Relaxed structures: CaTe

One point defect at a time was put into CaTe: Ca vacancy; Te vacancy; Ca interstitial. The perfect cell has 32 atoms. Its lattice was held, and the atoms relaxed.

A neutral Te vacancy in CaTe (Fm-3m), 32-atom cell, relaxed in PBE (VASP):
{"group": "Im-3m", "cell": {"a": 12.798}, "sites": [["Ca", "8c", 0.25, 0.25, 0.25], ["Ca", "12d", 0, 0.25, 0.5], ["Ca", "12e", 0, 0, 0.2452], ["Te", "6b", 0, 0, 0.5], ["Te", "24h", 0, 0.2492, 0.2492]]}

A neutral Ca interstitial in CaTe (Fm-3m), 32-atom cell, spin-polarized, relaxed in PBE (VASP):
{"group": "I-43m", "cell": {"a": 12.798}, "sites": [["Ca", "2a", 0, 0, 0], ["Ca", "8c", 0.1444, 0.1444, 0.8556], ["Ca", "24g", 0.1233, 0.1233, 0.3766], ["Te", "8c", 0.1292, 0.1292, 0.1292], ["Te", "24g", 0.1199, 0.3739, 0.3739]]}
